Relaxed structures: Ge2SeTe

Sheets with different numbers of (001) layers were taken from layered Ge2SeTe, stacked as in the bulk. Indices refer to the conventional cell of the ordered crystal (Pmc21). Each sheet stands free in vacuum, and its atoms and in-plane lattice relaxed.

A sheet of Ge2SeTe (Pmc21), 1 layer, relaxed in rev-vdW-DF2 (Quantum ESPRESSO) (doubtful: two programs disagree under rev-vdW-DF2):
4
Lattice="4.3871 0 0 0 4.0631 0 0 0 15.7761" pbc="T T F"
Te 3.462 0 6.422
Ge 1.55 2.032 6.704
Ge 3.927 0 9.134
Se 1.242 2.032 9.2
